Relaxed structures: InAlN2

Films of InAlN2 with (010) faces were cut to different thicknesses. Each has the bulk's composition, and bare surfaces. Indices refer to the conventional cell of the ordered crystal (Cm). The in-plane lattice was held at the bulk's, and all atoms relaxed.

The (010) surface of InAlN2 (Cm), 5.0 Å film, relaxed in r2SCAN (VASP):
24
Lattice="10.7356 -0.009 0 -0.0735 5.7829 0 0 0 16.307" pbc="T T F"
N 5.892 4.803 6.37
N 3.487 0.813 6.488
In 10.647 0.916 6.548
N 8.601 1.136 6.518
In 7.928 4.916 6.549
N 0.722 4.824 6.62
Al 5.262 0.648 6.73
Al 2.514 5.052 6.754
N 6.061 1.674 8.153
Al 8.055 1.917 8.153
In 2.721 1.96 8.153
N 0.622 2.154 8.153
In 5.345 3.73 8.153
N 8.8 3.705 8.153
Al 0.02 3.915 8.153
N 3.212 4.021 8.153
Al 5.262 0.648 9.577
Al 2.514 5.052 9.553
N 0.722 4.824 9.687
N 3.487 0.813 9.819
In 10.647 0.916 9.759
N 8.601 1.136 9.789
In 7.928 4.916 9.758
N 5.892 4.803 9.937

The (010) surface of InAlN2 (Cm), 5.0 Å film, relaxed in PBEsol (VASP):
24
Lattice="10.733 -0.0001 0 -0.0687 5.7706 0 0 0 16.307" pbc="T T F"
N 5.894 4.786 6.359
N 3.487 0.827 6.475
N 8.594 1.145 6.502
In 10.636 0.913 6.559
N 0.724 4.809 6.606
In 7.924 4.918 6.562
Al 5.267 0.655 6.732
Al 2.52 5.046 6.753
N 6.069 1.687 8.153
In 2.723 1.948 8.153
Al 8.056 1.919 8.153
N 0.627 2.143 8.153
In 5.348 3.734 8.153
N 8.806 3.707 8.153
Al 0.028 3.912 8.153
N 3.22 4.003 8.153
Al 5.267 0.655 9.575
Al 2.52 5.046 9.554
In 10.636 0.913 9.748
N 0.724 4.809 9.701
In 7.924 4.918 9.745
N 3.487 0.827 9.832
N 8.594 1.145 9.805
N 5.894 4.786 9.948

The (010) surface of InAlN2 (Cm), 6.6 Å film, relaxed in r2SCAN (VASP):
32
Lattice="10.7356 -0.009 0 -0.0735 5.7829 0 0 0 17.9604" pbc="T T F"
N 5.868 4.873 6.317
N 8.603 1.106 6.442
In 7.908 4.904 6.49
N 3.475 0.8 6.575
In 10.635 0.869 6.584
N 0.749 4.812 6.73
Al 5.255 0.696 6.781
Al 2.516 5.055 6.928
Al 8.029 1.929 8.014
N 8.787 3.701 8.033
N 6.055 1.757 8.111
Al -0.006 3.837 8.126
In 5.327 3.796 8.05
In 2.706 1.961 8.157
N 0.603 2.08 8.17
N 3.204 4.02 8.293
N 8.609 1.124 9.667
Al 5.398 0.941 9.835
N 0.65 4.653 9.85
In 8.038 4.848 9.804
N 5.934 4.967 9.79
N 3.456 0.814 9.927
In -0.004 0.909 9.91
Al 2.624 4.825 9.947
Al 7.921 2.159 11.032
N 6.153 1.916 11.23
Al 10.586 3.582 11.179
N 8.806 3.687 11.386
In 5.23 3.765 11.377
In 2.577 2.017 11.471
N 3.199 4.002 11.518
N 0.537 1.986 11.643

The (010) surface of InAlN2 (Cm), 6.6 Å film, relaxed in PBEsol (VASP):
32
Lattice="10.733 -0.0001 0 -0.0687 5.7706 0 0 0 17.9604" pbc="T T F"
N 5.868 4.853 6.307
N 8.595 1.117 6.428
In 7.903 4.907 6.508
N 3.475 0.815 6.562
In 10.621 0.866 6.599
N 0.75 4.798 6.714
Al 5.26 0.699 6.784
Al 2.522 5.05 6.923
Al 8.03 1.932 8.017
N 8.792 3.704 8.037
N 6.061 1.765 8.115
Al 0.001 3.835 8.128
In 5.329 3.794 8.051
In 2.708 1.953 8.156
N 0.608 2.071 8.172
N 3.211 4.005 8.29
N 8.612 1.12 9.671
Al 5.402 0.95 9.833
N 0.66 4.65 9.845
In 8.04 4.839 9.804
N 5.94 4.956 9.788
N 3.46 0.819 9.923
In -0.003 0.909 9.91
Al 2.629 4.817 9.944
Al 7.923 2.164 11.037
N 6.151 1.912 11.246
Al 10.592 3.585 11.176
N 8.807 3.7 11.398
In 5.22 3.752 11.362
In 2.571 2.021 11.453
N 3.195 4.002 11.532
N 0.536 1.968 11.654

The (010) surface of InAlN2 (Cm), 8.3 Å film, relaxed in r2SCAN (VASP):
40
Lattice="10.7356 -0.009 0 -0.0735 5.7829 0 0 0 19.6139" pbc="T T F"
N 5.874 4.844 6.332
N 3.5 0.802 6.496
In 10.613 0.898 6.55
N 8.574 1.096 6.544
In 7.905 4.885 6.54
N 0.736 4.846 6.696
Al 5.269 0.674 6.786
Al 2.517 5.067 6.842
Al 8.016 1.915 8.131
In 2.712 1.954 8.086
N 0.611 2.133 8.104
N 8.796 3.684 8.086
In 5.315 3.769 8.068
Al 0.002 3.888 8.137
N 6.048 1.725 8.168
N 3.187 4.018 8.211
N 3.455 0.82 9.807
Al 5.393 0.868 9.807
In 10.705 1.006 9.807
N 8.55 1.148 9.807
N 0.604 4.721 9.807
In 8.066 4.804 9.807
Al 2.588 4.85 9.807
N 5.941 4.877 9.807
N 6.048 1.725 11.446
N 3.187 4.018 11.403
Al 8.016 1.915 11.483
In 2.712 1.954 11.528
N 0.611 2.133 11.51
N 8.796 3.684 11.528
In 5.315 3.769 11.545
Al 0.002 3.888 11.477
Al 5.269 0.674 12.828
Al 2.517 5.067 12.772
N 0.736 4.846 12.918
N 3.5 0.802 13.118
In 10.613 0.898 13.064
N 8.574 1.096 13.07
In 7.905 4.885 13.074
N 5.874 4.844 13.282

The (010) surface of InAlN2 (Cm), 8.3 Å film, relaxed in PBEsol (VASP):
40
Lattice="10.733 -0.0001 0 -0.0687 5.7706 0 0 0 19.6139" pbc="T T F"
N 5.872 4.824 6.322
N 3.499 0.817 6.482
N 8.564 1.107 6.528
In 10.598 0.893 6.564
In 7.897 4.888 6.559
N 0.737 4.831 6.681
Al 5.271 0.679 6.789
Al 2.523 5.062 6.837
In 2.713 1.945 8.087
Al 8.018 1.918 8.131
N 0.616 2.122 8.105
N 8.801 3.687 8.088
In 5.316 3.769 8.07
Al 0.01 3.885 8.137
N 6.053 1.734 8.17
N 3.193 4.003 8.209
N 3.458 0.824 9.807
Al 5.397 0.876 9.807
In 10.705 1.012 9.807
N 8.554 1.147 9.807
N 0.611 4.716 9.807
Al 2.592 4.842 9.807
In 8.07 4.798 9.807
N 5.949 4.867 9.807
N 6.053 1.734 11.444
N 3.193 4.003 11.405
In 2.713 1.945 11.527
Al 8.018 1.918 11.483
N 0.616 2.122 11.509
N 8.801 3.687 11.526
In 5.316 3.769 11.544
Al 0.01 3.885 11.477
Al 5.271 0.679 12.825
Al 2.523 5.062 12.777
N 0.737 4.831 12.933
In 10.598 0.893 13.049
N 3.499 0.817 13.132
N 8.564 1.107 13.086
In 7.897 4.888 13.055
N 5.872 4.824 13.292
